Relaxed structures: BiSbSe2Te

In a sheet of BiSbSe2Te, one Se atom in 8 (next to 1 Bi and 2 Sb) was replaced by P, Cl or I. All runs used one cell of 20 atoms, in which the atoms and the in-plane lattice relaxed.

A sheet of BiSbSe2Te, relaxed in PBEsol (GPAW):
20
Lattice="0 -8.2473 0 7.1568 4.1236 0 0 0 20.1991" pbc="T T F"
Se 1.283 -6.185 6.535
Se 4.67 -4.124 6.488
Se 1.283 -2.062 6.535
Se 4.67 0 6.488
Bi 5.954 -2.062 7.997
Bi 5.954 2.062 7.997
Sb 2.394 -4.124 8.052
Sb 2.394 0 8.052
Te 0 -4.124 10.1
Te 3.578 -2.062 10.1
Te 0 0 10.1
Te 3.578 2.062 10.1
Sb 4.763 -4.124 12.147
Sb 4.763 0 12.147
Bi 1.203 -6.185 12.203
Bi 1.203 -2.062 12.203
Se 2.487 -4.124 13.711
Se 5.873 -2.062 13.664
Se 2.487 0 13.711
Se 5.873 2.062 13.664

P substituting for Se (next to 1 Bi and 2 Sb) in a sheet of BiSbSe2Te, 1 in 8, relaxed in PBEsol (GPAW):
20
Lattice="0 -8.1666 0 7.0913 4.0833 0 0 0 20.1991" pbc="T T F"
Se 4.641 -4.112 6.453
Se 1.249 -2.042 6.496
Se 4.641 0.029 6.453
P 1.259 -6.125 6.557
Sb 2.335 -4.179 7.944
Sb 2.335 0.095 7.944
Bi 5.968 -2.042 7.958
Bi 5.914 2.042 8.024
Te 0.016 -8.155 10.121
Te 3.532 -6.125 10.11
Te 0.016 -4.095 10.121
Te 3.517 -2.042 10.167
Sb 4.715 -4.059 12.113
Sb 4.715 -0.025 12.113
Bi 1.197 -2.042 12.236
Bi 1.205 -6.125 12.266
Se 5.8 -2.042 13.699
Se 5.794 2.042 13.684
Se 2.487 -4.08 13.767
Se 2.487 -0.004 13.767

Cl substituting for Se (next to 1 Bi and 2 Sb) in a sheet of BiSbSe2Te, 1 in 8, spin-polarized, relaxed in PBEsol (GPAW):
20
Lattice="0 -8.4328 0 7.2422 4.2164 0 0 0 20.1991" pbc="T T F"
Cl 1.22 -6.325 6.615
Se 4.739 -4.181 6.575
Se 1.363 -2.108 6.638
Se 4.739 -0.035 6.575
Bi 6.016 -2.108 8.031
Bi 6.036 2.108 8.013
Sb 2.474 -4.135 8.129
Sb 2.474 -0.081 8.129
Te 3.625 -2.108 9.995
Te 7.241 0.018 10.089
Te 3.633 2.108 10.086
Te 7.241 4.198 10.089
Bi 1.2 -6.325 12.137
Sb 4.824 -4.246 12.155
Bi 1.18 -2.108 12.199
Sb 4.824 0.03 12.155
Se 2.496 -4.226 13.614
Se 5.917 -2.108 13.554
Se 2.496 0.01 13.614
Se 5.928 2.108 13.602

I substituting for Se (next to 1 Bi and 2 Sb) in a sheet of BiSbSe2Te, 1 in 8, spin-polarized, relaxed in PBEsol (GPAW):
20
Lattice="0 -8.4787 0 7.2851 4.2394 0 0 0 20.1991" pbc="T T F"
I 1.269 -6.359 6.232
Se 4.763 -4.193 6.613
Se 4.763 -0.047 6.613
Se 1.378 -2.12 6.678
Bi 6.077 2.12 7.965
Bi 5.995 -2.12 8.096
Sb 2.501 -4.136 8.193
Sb 2.501 -0.103 8.193
Te 3.638 -2.12 10.071
Te 7.278 0.034 10.094
Te 3.673 2.12 10.091
Te 7.278 4.205 10.094
Bi 1.215 -6.359 12.061
Sb 4.856 -4.271 12.199
Bi 1.17 -2.12 12.233
Sb 4.856 0.031 12.199
Se 5.947 -2.12 13.538
Se 2.514 -4.245 13.595
Se 2.514 0.006 13.595
Se 5.951 2.12 13.637
